Relaxed structures: CuZn2InSe4

In CuZn2InSe4, one Cu atom in 4 was replaced by Ni or Hg. All runs used one cell of 32 atoms, in which the atoms and the lattice relaxed.

CuZn2InSe4 (I-42m), relaxed in PBE (VASP):
{"group": "I-42m", "cell": {"a": 5.811, "c": 11.629}, "sites": [["Cu", "2a", 0, 0, 0], ["In", "2b", 0, 0, 0.5], ["Se", "8i", 0.2351, 0.2351, 0.1281], ["Zn", "4d", 0, 0.5, 0.25]]}

Ni substituting for Cu in CuZn2InSe4 (I-42m), 1 in 4, spin-polarized, relaxed in PBE (VASP):
{"group": "I-4m2", "cell": {"a": 8.212, "c": 23.247}, "sites": [["Cu", "2b", 0, 0, 0.5], ["Cu", "2c", 0, 0.5, 0.25], ["Cu", "2d", 0, 0.5, 0.75], ["In", "4e", 0, 0, 0.2507], ["In", "4f", 0, 0.5, 0.0001], ["Ni", "2a", 0, 0, 0], ["Se", "8i", 0, 0.2302, 0.0627], ["Se", "8i", 0, 0.235, 0.564], ["Se", "8i", 0, 0.2645, 0.8139], ["Se", "8i", 0, 0.2662, 0.3146], ["Zn", "16j", 0.249, 0.2496, 0.8753]]}

Hg substituting for Cu in CuZn2InSe4 (I-42m), 1 in 4, relaxed in PBE (VASP):
{"group": "I-4m2", "cell": {"a": 8.306, "c": 23.545}, "sites": [["Cu", "2b", 0, 0, 0.5], ["Cu", "2c", 0, 0.5, 0.25], ["Cu", "2d", 0, 0.5, 0.75], ["Hg", "2a", 0, 0, 0], ["In", "4e", 0, 0, 0.2471], ["In", "4f", 0, 0.5, 0.5025], ["Se", "8i", 0, 0.2321, 0.5642], ["Se", "8i", 0, 0.2557, 0.0709], ["Se", "8i", 0, 0.2621, 0.3117], ["Se", "8i", 0, 0.2683, 0.8146], ["Zn", "16j", 0.2415, 0.2468, 0.6279]]}
